Crystal record: SnSi2Ge3 (P3m1)

The starting structure is that of SiGe (F-43m), with 1/3 of the Si replaced by Sn in one ordered arrangement.

Structure relaxed by PBEsol in the program GPAW. Relaxed separately: the machine-learned potential MACE-MPA-0.

Computing times, on virtual CPUs of a shared server
Method | k-points | One run
PBEsol (GPAW) | 10×10×4 | 80 s on 2 CPUs
MACE-MPA-0 | n/a | under 1 s on 1 CPU
One run is the wall time to compute the 6-atom cell from scratch, at fixed geometry with those k-points, plus any analysis of its bands, orbitals and charges, which differs between methods.

The density of states is a broadened average over interpolated bands, and can be 20% or more from the value at the Fermi level itself. The orbitals' densities at the program's own Fermi level add up to more than the PBEsol density of states. Two such values in three are over 10% too low, and some by half.

Property | PBEsol | MACE-MPA-0
Formation energy (eV/atom) | 0.073 | 0.076
Volume per atom (Å³) | 23.66 | 24.07
Bulk modulus (GPa) | 69 | 65
Density of states at E_F (states/eV per atom) | 0.06 | n/a
Shear modulus (GPa) | 43 | 30

It has no band gap in PBEsol.

At 0 K, MACE-MPA-0 finds no imaginary vibration in a supercell of 24 atoms. In PBEsol it is unstable against its elements.

The crystal is trigonal (P3m1). Its primitive cell in POSCAR format:
SnSi2Ge3
1.0
2.0276 -3.5119 0
-4.0552 0 0
0 0 -9.9673
Si Ge Sn
2 3 1
Direct
0 0 0.9922
0.6667 0.3333 0.6746
0.6667 0.3333 0.9168
0.3333 0.6667 0.5995
0 0 0.2321
0.3333 0.6667 0.3348